Relaxed structures: MnPt9Au2

Biaxial strain was applied to MnPt9Au2 in the (100) plane. Positive strain is tensile. The atoms and the rest of the lattice relaxed, so that the only stress is the imposed one.

MnPt9Au2 (P4/mmm), -1.5% biaxial strain in the (100) plane, spin-polarized, relaxed in PBEsol (VASP):
{"group": "Pmmm", "cell": {"a": 3.859, "b": 3.998, "c": 11.66}, "sites": [["Au", "2q", 0, 0, 0.3312], ["Mn", "1a", 0, 0, 0], ["Pt", "1d", 0.5, 0, 0.5], ["Pt", "1f", 0.5, 0.5, 0], ["Pt", "1g", 0, 0.5, 0.5], ["Pt", "2r", 0, 0.5, 0.16], ["Pt", "2s", 0.5, 0, 0.1585], ["Pt", "2t", 0.5, 0.5, 0.3292]]}

MnPt9Au2 (P4/mmm), -0.75% biaxial strain in the (100) plane, spin-polarized, relaxed in PBEsol (VASP):
{"group": "Pmmm", "cell": {"a": 3.889, "b": 3.958, "c": 11.749}, "sites": [["Au", "2q", 0, 0, 0.3312], ["Mn", "1a", 0, 0, 0], ["Pt", "1d", 0.5, 0, 0.5], ["Pt", "1f", 0.5, 0.5, 0], ["Pt", "1g", 0, 0.5, 0.5], ["Pt", "2r", 0, 0.5, 0.1596], ["Pt", "2s", 0.5, 0, 0.1588], ["Pt", "2t", 0.5, 0.5, 0.329]]}

MnPt9Au2 (P4/mmm), +0.75% biaxial strain in the (100) plane, spin-polarized, relaxed in PBEsol (VASP):
{"group": "Pmmm", "cell": {"a": 3.878, "b": 3.947, "c": 11.926}, "sites": [["Au", "2q", 0, 0, 0.3313], ["Mn", "1a", 0, 0, 0], ["Pt", "1d", 0.5, 0, 0.5], ["Pt", "1f", 0.5, 0.5, 0], ["Pt", "1g", 0, 0.5, 0.5], ["Pt", "2r", 0, 0.5, 0.1595], ["Pt", "2s", 0.5, 0, 0.1587], ["Pt", "2t", 0.5, 0.5, 0.3288]]}

MnPt9Au2 (P4/mmm), +1.5% biaxial strain in the (100) plane, spin-polarized, relaxed in PBEsol (VASP):
{"group": "Pmmm", "cell": {"a": 3.837, "b": 3.977, "c": 12.015}, "sites": [["Au", "2q", 0, 0, 0.3312], ["Mn", "1a", 0, 0, 0], ["Pt", "1d", 0.5, 0, 0.5], ["Pt", "1f", 0.5, 0.5, 0], ["Pt", "1g", 0, 0.5, 0.5], ["Pt", "2r", 0, 0.5, 0.1598], ["Pt", "2s", 0.5, 0, 0.1583], ["Pt", "2t", 0.5, 0.5, 0.3287]]}

MnPt9Au2 (P4/mmm), +1.5% biaxial strain in the (100) plane, other dimensions held, spin-polarized, relaxed in PBEsol (VASP):
{"group": "Pmmm", "cell": {"a": 3.918, "b": 3.977, "c": 12.015}, "sites": [["Au", "2q", 0, 0, 0.3315], ["Mn", "1a", 0, 0, 0], ["Pt", "1d", 0.5, 0, 0.5], ["Pt", "1f", 0.5, 0.5, 0], ["Pt", "1g", 0, 0.5, 0.5], ["Pt", "2r", 0, 0.5, 0.1595], ["Pt", "2s", 0.5, 0, 0.1588], ["Pt", "2t", 0.5, 0.5, 0.3287]]}
